Relaxed structures: NiClI

In a sheet of NiClI, every Ni atom was replaced by Mn, Fe or Co. Each began in the structure of NiClI, and the atoms and the in-plane lattice relaxed within its symmetry.

A sheet of MnClI, spin-polarized, not the ground state, relaxed in PBEsol (VASP):
3
Lattice="3.8669 0 0 -1.9334 3.3488 0 0 0 15.7962" pbc="T T F"
I 1.933 1.116 6.384
Mn 0 0 8.131
Cl 0 2.233 9.377

A sheet of FeClI, spin-polarized, relaxed in PBEsol (VASP):
3
Lattice="3.705 0 0 -1.8525 3.2086 0 0 0 15.7874" pbc="T T F"
I 1.852 1.07 6.4
Fe 0 0 8.116
Cl 0 2.139 9.361

A sheet of CoClI, spin-polarized, relaxed in PBEsol (VASP):
3
Lattice="3.6456 0 0 -1.8228 3.1572 0 0 0 15.7787" pbc="T T F"
I 1.823 1.052 6.463
Co 0 0 8.121
Cl 0 2.105 9.28
